Computed properties of CuRu3 (P4/mmm)

This crystal was modelled from CuAl3 (P4/mmm; itself made from Al by substitution) by replacing Al by Ru.

We optimised the atoms and lattice with plane-wave PBEsol, keeping the symmetry. For comparison we relaxed it with the machine-learned potential SevenNet-l3i5.

Computing times, on virtual CPUs of a shared Intel Xeon (Granite Rapids) server
Method | k-points | One run
PBEsol | 14×14×5 | 31 s on 1 CPU
r2SCAN | 14×14×5 | 73 s on 1 CPU
SevenNet-l3i5 | n/a | under 1 s on 1 CPU
One run is the wall time to compute the 4-atom cell from scratch, at fixed geometry with those k-points, plus any analysis of its bands, orbitals and charges, which differs between methods.

The plasma energy is the unscreened one, from the bands' slopes on the Fermi surface, which was sampled on a fine grid of its own, and not on the k-mesh. It is not the plasmon's energy, which is shifted by transitions between bands. Among metals that have been measured, Drude fits to optical data mostly come within 10% of such values for simple and noble metals. They are up to about 40% lower for transition metals and their compounds, and lower still for strongly correlated ones. The mean over directions is a root mean square. The resistivity is only the part that phonons cause in a perfect, ordered crystal, by the Boltzmann equation with harmonic phonons and no thermal expansion. In tests, half of 39 compounds measured 1.2 to 2 times PBEsol's, in part from their defects. A third measured more, carbides often several times as much, and a few somewhat less. The mean over directions is the inverse of the mean conductivity, and is near a polycrystal's value.

Property | PBEsol | SevenNet-l3i5
Formation energy (eV/atom) | 0.238 | 0.171
Volume per atom (Å³) | 12.97 | 13.56
Resistivity from phonons at 300 K (mean over directions), in μΩ cm | 17.9 | n/a
Drude plasma energy (mean over directions), in eV | 7.11 | n/a

It has no band gap in PBEsol, and the states at the Fermi level are mainly Ru d.

At 0 K, PBEsol finds no imaginary vibration in a supercell of 128 atoms. In PBEsol it is unstable against its elements.

The crystal is tetragonal (P4/mmm). Its primitive cell in fractional coordinates:
a, b, c = 2.662, 2.662, 7.322 Å; α, β, γ = 90°, 90°, 90°
Ru 0 0 0.2474
Ru 0.5 0.5 0.5
Ru 0 0 0.7526
Cu 0.5 0.5 0